Relaxed structures: Cu2HgSnS4

The crystal structure of Cu2HgSnS4 was changed from I-42m to I-4 or Pmn21. The composition was held, and the atoms and the lattice relaxed within each structure's symmetry.

Cu2HgSnS4 (I-4), relaxed in PBE:
{"group": "I-4", "cell": {"a": 5.592, "c": 11.25}, "sites": [["Cu", "2a", 0, 0, 0], ["Cu", "2d", 0, 0.5, 0.75], ["Hg", "2c", 0, 0.5, 0.25], ["S", "8g", 0.2157, 0.7405, 0.8782], ["Sn", "2b", 0, 0, 0.5]]}

Cu2HgSnS4 (Pmn21), relaxed in PBE:
{"group": "Pmn2_1", "cell": {"a": 7.936, "b": 6.817, "c": 6.507}, "sites": [["Cu", "4b", 0.2499, 0.3361, 0.5017], ["Hg", "2a", 0, 0.1606, 0.9951], ["S", "2a", 0, 0.1804, 0.5968], ["S", "2a", 0, 0.7978, 0.1199], ["S", "4b", 0.2431, 0.6473, 0.6447], ["Sn", "2a", 0, 0.8273, 0.5006]]}
